Crystal record: TiTaW6 (Amm2)

The starting structure is a calculated one from the Alexandria database (agm005748980).

The geometry is from r2SCAN (500 eV cutoff) under symmetry constraints. Values from the hybrid HSE06 and PBEsol follow a separate relaxation.

Computing times, on virtual CPUs of a shared AMD EPYC server
Method | k-points | One run
r2SCAN | 8×7×7 | 2 min on 1 CPU
PBEsol | 8×7×7 | 75 s on 1 CPU
r2SCAN+SOC | 8×7×7 | 2.5 min on 2 CPUs
HSE06 | 7×6×6 | 1.7 min on 6 CPUs
One run is the wall time to compute the 8-atom cell from scratch, at fixed geometry with those k-points, plus any analysis of its bands, orbitals and charges, which differs between methods.

The resistivity is only the part that phonons cause in a perfect, ordered crystal, by the Boltzmann equation with harmonic phonons and no thermal expansion. In tests, half of 74 compounds measured 1.1 to 2 times r2SCAN's value, or 1.2 to 2.1 times PBEsol's, in part from their defects. A quarter measured more, carbides often several times as much, and a few about a third less than was computed. Spin-orbit coupling is left out, and can matter with Ta or W: in tests with Ta, W, Re, Ir and Pt, leaving it out put the resistivity 4 to 36% low. The mean over directions is the inverse of the mean conductivity, and is near a polycrystal's value. HSE06 tends to make a metal's bands too wide and its moments too large, so a GGA is often nearer to measurement.

The crystal is orthorhombic (Amm2). Its primitive cell in POSCAR format:
TiTaW6
1.0
4.4863 0 0
0 3.1864 4.4917
0 -3.1864 4.4917
Ti Ta W
1 1 6
Direct
0 0.9998 0.9998
0.5 0.7521 0.7521
0 0.5007 0.5007
0.5 0.2489 0.2489
0 0.0033 0.4965
0 0.4965 0.0033
0.5 0.2527 0.7488
0.5 0.7488 0.2527

Method | Formation energy (eV/atom) | Volume per atom (Å³) | Resistivity from phonons at 300 K (mean over directions), in μΩ cm | Bulk modulus (GPa)
r2SCAN | −0.063 | 16.05 | 6.1 | n/a
HSE06 | −0.048 | 15.97 | n/a | 282
PBEsol | −0.079 | 15.79 | 5.1 | 280

It has no band gap in r2SCAN. It has none in HSE06 either. The machine-learned potential SevenNet-0 disagrees on the formation energy, giving −0.200 eV/atom.

At 0 K, r2SCAN finds no imaginary vibration in a supercell of 96 atoms.